Relaxed structures: BaMn2As2

Biaxial strain was applied to BaMn2As2 in the (100) plane. Positive strain is tensile. Indices refer to the conventional cell of the ordered crystal (I4/mmm). The atoms and the rest of the lattice relaxed, so that the only stress is the imposed one.

BaMn2As2 (I4/mmm), -2% biaxial strain in the (100) plane, spin-polarized, relaxed in PBEsol (VASP):
{"group": "Immm", "cell": {"a": 3.93, "b": 4.058, "c": 12.759}, "sites": [["As", "4i", 0, 0, 0.141], ["Ba", "2c", 0, 0, 0.5], ["Mn", "4j", 0, 0.5, 0.2473]]}

BaMn2As2 (I4/mmm), -1% biaxial strain in the (100) plane, spin-polarized, relaxed in PBEsol (VASP):
{"group": "Immm", "cell": {"a": 3.97, "b": 4.034, "c": 12.889}, "sites": [["As", "4i", 0, 0, 0.1415], ["Ba", "2c", 0, 0, 0.5], ["Mn", "4j", 0, 0.5, 0.2486]]}

BaMn2As2 (I4/mmm), +1% biaxial strain in the (100) plane, spin-polarized, relaxed in PBEsol (VASP):
{"group": "Immm", "cell": {"a": 3.987, "b": 4.05, "c": 13.15}, "sites": [["As", "4i", 0, 0, 0.3575], ["Ba", "2a", 0, 0, 0], ["Mn", "4j", 0, 0.5, 0.2513]]}

BaMn2As2 (I4/mmm), +2% biaxial strain in the (100) plane, spin-polarized, relaxed in PBEsol (VASP):
{"group": "Immm", "cell": {"a": 3.966, "b": 4.09, "c": 13.28}, "sites": [["As", "4i", 0, 0, 0.357], ["Ba", "2a", 0, 0, 0], ["Mn", "4j", 0, 0.5, 0.2525]]}

BaMn2As2 (I4/mmm), +2% biaxial strain in the (100) plane, other dimensions held, spin-polarized, relaxed in PBEsol (VASP):
{"group": "Immm", "cell": {"a": 4.01, "b": 4.09, "c": 13.28}, "sites": [["As", "4i", 0, 0, 0.3567], ["Ba", "2a", 0, 0, 0], ["Mn", "4j", 0, 0.5, 0.2516]]}
